Computed properties of VAg3 (P63/mmc)

This crystal was derived from VAu3 (P63/mmc) by replacing Au by Ag.

We optimised the atoms and lattice with plane-wave r2SCAN in VASP, keeping the symmetry. We then ran MN15-L (VASP) on the result. For comparison we relaxed it with PBEsol (VASP) and the machine-learned potential SevenNet-0.

Computing times, on virtual CPUs of a shared Intel Xeon server
Method | k-points | One run
r2SCAN (VASP) | 8×8×9 | not given
r2SCAN (GPAW) | 8×8×9 | 5.1 min on 8 CPUs
PBEsol (VASP) | 8×8×9 | not given
MN15-L (VASP) | 8×8×9 | not given
rSCAN (VASP) | 8×8×9 | not given
HSE06 (VASP) | 5×5×5 | not given
SevenNet-0 | n/a | under 1 s on 1 CPU
PBEsol+DMFT (w2dynamics) | 8×8×8 | not given
One run is the wall time to compute the 8-atom cell from scratch, at fixed geometry with those k-points, plus any analysis of its bands, orbitals and charges, which differs between methods. DMFT's k-points and times are for primitive cells, which can have fewer atoms, and one run covers its bands and all the iterations of its loop.

r2SCAN tends to overstate a metal's moments. MN15-L is a nonseparable meta-GGA of the Minnesota family, fitted mostly to molecules. The density of states is a broadened average over interpolated bands, and can be 20% or more from the value at the Fermi level itself. Bulk VAg3 was computed with one antiparallel order, which can lower its symmetry. At its relaxed geometry under PBEsol, the parallel order ends about 145 meV per magnetic atom higher, and no other order was tried.

The crystal is hexagonal (P63/mmc). Its primitive cell in POSCAR format:
VAg3
1.0
5.8271 0 0
-2.9135 5.0464 0
0 0 4.6711
V Ag
2 6
Direct
0.3333 0.6667 0.25
0.6667 0.3333 0.75
0.8321 0.6642 0.25
0.1679 0.3358 0.75
0.1679 0.8321 0.75
0.8321 0.1679 0.25
0.3358 0.1679 0.25
0.6642 0.8321 0.75

Formation energy (eV/atom): r2SCAN gives 0.235, PBEsol gives 0.322, SevenNet-0 gives 0.287
Volume per atom (Å³): r2SCAN gives 17.17, PBEsol gives 16.43, SevenNet-0 gives 17.16
Bulk modulus (GPa): SevenNet-0 gives 105
Density of states at E_F (states/eV per atom): r2SCAN gives 0.75, PBEsol gives 0.99, MN15-L gives 0.62

It has no band gap in r2SCAN, and the states at the Fermi level are mainly V d. Dynamical mean-field theory (PBEsol+DMFT in w2dynamics; U = 4.9 eV and J = 0.64 eV on V d) describes the paramagnet at 600 K. Such results depend on U and J. The paramagnet is a bad metal, in which d electrons of V scatter too strongly to form quasiparticles, so it has no mass enhancement. It has unscreened d moments of up to 4.4 μB.

At 0 K, SevenNet-0 finds no imaginary vibration in a supercell of 64 atoms. In r2SCAN it is unstable against its elements.